Relaxed structures: LaSc

Biaxial strain was applied to LaSc in the (001) plane. Positive strain is tensile. The atoms and the rest of the lattice relaxed, so that the only stress is the imposed one.

LaSc (P4/mmm), relaxed in PBEsol (GPAW):
{"group": "P4/mmm", "cell": {"a": 3.621, "c": 4.371}, "sites": [["La", "1d", 0.5, 0.5, 0.5], ["Sc", "1a", 0, 0, 0]]}

LaSc (P4/mmm), relaxed in LDA (VASP):
{"group": "P4/mmm", "cell": {"a": 3.551, "c": 4.332}, "sites": [["La", "1d", 0.5, 0.5, 0.5], ["Sc", "1a", 0, 0, 0]]}

LaSc (P4/mmm), relaxed in r2SCAN (VASP) (doubtful: it relaxed to a cell whose proportions differ from the given one's by over 8%):
{"group": "P4/mmm", "cell": {"a": 3.863, "c": 4.141}, "sites": [["La", "1d", 0.5, 0.5, 0.5], ["Sc", "1a", 0, 0, 0]]}

LaSc (P4/mmm), relaxed in optB88-vdW (CP2K):
{"group": "P4/mmm", "cell": {"a": 3.721, "c": 4.41}, "sites": [["La", "1d", 0.5, 0.5, 0.5], ["Sc", "1a", 0, 0, 0]]}

LaSc (P4/mmm), -2% biaxial strain in the (001) plane, relaxed in PBEsol (GPAW):
{"group": "P4/mmm", "cell": {"a": 3.546, "c": 4.491}, "sites": [["La", "1d", 0.5, 0.5, 0.5], ["Sc", "1a", 0, 0, 0]]}

LaSc (P4/mmm), -2% biaxial strain in the (001) plane, relaxed in LDA (VASP):
{"group": "P4/mmm", "cell": {"a": 3.482, "c": 4.434}, "sites": [["La", "1d", 0.5, 0.5, 0.5], ["Sc", "1a", 0, 0, 0]]}

LaSc (P4/mmm), -2% biaxial strain in the (001) plane, relaxed in optB88-vdW (CP2K):
{"group": "P4/mmm", "cell": {"a": 3.647, "c": 4.535}, "sites": [["La", "1d", 0.5, 0.5, 0.5], ["Sc", "1a", 0, 0, 0]]}

LaSc (P4/mmm), -1% biaxial strain in the (001) plane, relaxed in PBEsol (GPAW):
{"group": "P4/mmm", "cell": {"a": 3.582, "c": 4.431}, "sites": [["La", "1d", 0.5, 0.5, 0.5], ["Sc", "1a", 0, 0, 0]]}

LaSc (P4/mmm), -1% biaxial strain in the (001) plane, relaxed in LDA (VASP):
{"group": "P4/mmm", "cell": {"a": 3.518, "c": 4.378}, "sites": [["La", "1d", 0.5, 0.5, 0.5], ["Sc", "1a", 0, 0, 0]]}

LaSc (P4/mmm), -1% biaxial strain in the (001) plane, relaxed in optB88-vdW (CP2K):
{"group": "P4/mmm", "cell": {"a": 3.684, "c": 4.472}, "sites": [["La", "1d", 0.5, 0.5, 0.5], ["Sc", "1a", 0, 0, 0]]}

LaSc (P4/mmm), +1% biaxial strain in the (001) plane, relaxed in PBEsol (GPAW):
{"group": "P4/mmm", "cell": {"a": 3.654, "c": 4.316}, "sites": [["La", "1d", 0.5, 0.5, 0.5], ["Sc", "1a", 0, 0, 0]]}

LaSc (P4/mmm), +1% biaxial strain in the (001) plane, relaxed in LDA (VASP):
{"group": "P4/mmm", "cell": {"a": 3.589, "c": 4.278}, "sites": [["La", "1d", 0.5, 0.5, 0.5], ["Sc", "1a", 0, 0, 0]]}

LaSc (P4/mmm), +1% biaxial strain in the (001) plane, relaxed in optB88-vdW (CP2K):
{"group": "P4/mmm", "cell": {"a": 3.758, "c": 4.341}, "sites": [["La", "1d", 0.5, 0.5, 0.5], ["Sc", "1a", 0, 0, 0]]}

LaSc (P4/mmm), +2% biaxial strain in the (001) plane, relaxed in PBEsol (GPAW):
{"group": "P4/mmm", "cell": {"a": 3.69, "c": 4.25}, "sites": [["La", "1d", 0.5, 0.5, 0.5], ["Sc", "1a", 0, 0, 0]]}

LaSc (P4/mmm), +2% biaxial strain in the (001) plane, relaxed in LDA (VASP):
{"group": "P4/mmm", "cell": {"a": 3.624, "c": 4.219}, "sites": [["La", "1d", 0.5, 0.5, 0.5], ["Sc", "1a", 0, 0, 0]]}

LaSc (P4/mmm), +2% biaxial strain in the (001) plane, relaxed in optB88-vdW (CP2K):
{"group": "P4/mmm", "cell": {"a": 3.796, "c": 4.274}, "sites": [["La", "1d", 0.5, 0.5, 0.5], ["Sc", "1a", 0, 0, 0]]}

LaSc (P4/mmm), +2% biaxial strain in the (001) plane, other dimensions held, relaxed in PBEsol (GPAW):
{"group": "P4/mmm", "cell": {"a": 3.69, "c": 4.374}, "sites": [["La", "1d", 0.5, 0.5, 0.5], ["Sc", "1a", 0, 0, 0]]}

LaSc (P4/mmm), +2% biaxial strain in the (001) plane, other dimensions held, relaxed in LDA (VASP):
{"group": "P4/mmm", "cell": {"a": 3.624, "c": 4.326}, "sites": [["La", "1d", 0.5, 0.5, 0.5], ["Sc", "1a", 0, 0, 0]]}

LaSc (P4/mmm), +2% biaxial strain in the (001) plane, other dimensions held, relaxed in optB88-vdW (CP2K):
{"group": "P4/mmm", "cell": {"a": 3.796, "c": 4.41}, "sites": [["La", "1d", 0.5, 0.5, 0.5], ["Sc", "1a", 0, 0, 0]]}
